Relaxed structures: SrZn2As2

In SrZn2As2, every Zn atom was replaced by Mg, Cu or Hg. Each began in the structure of SrZn2As2, and the atoms and the lattice relaxed within its symmetry.

SrZn2As2 (P-3m1), relaxed in r2SCAN (VASP):
{"group": "P-3m1", "cell": {"a": 4.218, "c": 7.283}, "sites": [["As", "2d", "1/3", "2/3", 0.2723], ["Sr", "1a", 0, 0, 0], ["Zn", "2d", "1/3", "2/3", 0.6286]]}

SrZn2As2 (P-3m1), relaxed in LDA (SIESTA):
{"group": "P-3m1", "cell": {"a": 4.159, "c": 7.086}, "sites": [["As", "2d", "1/3", "2/3", 0.2668], ["Sr", "1a", 0, 0, 0], ["Zn", "2d", "1/3", "2/3", 0.6273]]}

SrMg2As2 (P-3m1), relaxed in LDA (SIESTA):
{"group": "P-3m1", "cell": {"a": 4.377, "c": 7.263}, "sites": [["As", "2d", "1/3", "2/3", 0.2567], ["Mg", "2d", "1/3", "2/3", 0.63], ["Sr", "1a", 0, 0, 0]]}

SrCu2As2 (P-3m1), relaxed in r2SCAN (VASP):
{"group": "P-3m1", "cell": {"a": 4.052, "c": 7.251}, "sites": [["As", "2d", "1/3", "2/3", 0.2849], ["Cu", "2d", "1/3", "2/3", 0.6143], ["Sr", "1a", 0, 0, 0]]}

SrCu2As2 (P-3m1), relaxed in PBEsol (VASP):
{"group": "P-3m1", "cell": {"a": 4.021, "c": 7.173}, "sites": [["As", "2d", "1/3", "2/3", 0.2842], ["Cu", "2d", "1/3", "2/3", 0.6161], ["Sr", "1a", 0, 0, 0]]}

SrCu2As2 (P-3m1), relaxed in LDA (SIESTA):
{"group": "P-3m1", "cell": {"a": 4.022, "c": 7.029}, "sites": [["As", "2d", "1/3", "2/3", 0.282], ["Cu", "2d", "1/3", "2/3", 0.622], ["Sr", "1a", 0, 0, 0]]}

SrHg2As2 (P-3m1), relaxed in PBEsol (VASP):
{"group": "P-3m1", "cell": {"a": 4.491, "c": 7.294}, "sites": [["As", "2d", "1/3", "2/3", 0.2489], ["Hg", "2d", "1/3", "2/3", 0.6499], ["Sr", "1a", 0, 0, 0]]}

SrHg2As2 (P-3m1), relaxed in LDA (SIESTA):
{"group": "P-3m1", "cell": {"a": 4.458, "c": 7.103}, "sites": [["As", "2d", "1/3", "2/3", 0.2422], ["Hg", "2d", "1/3", "2/3", 0.6428], ["Sr", "1a", 0, 0, 0]]}
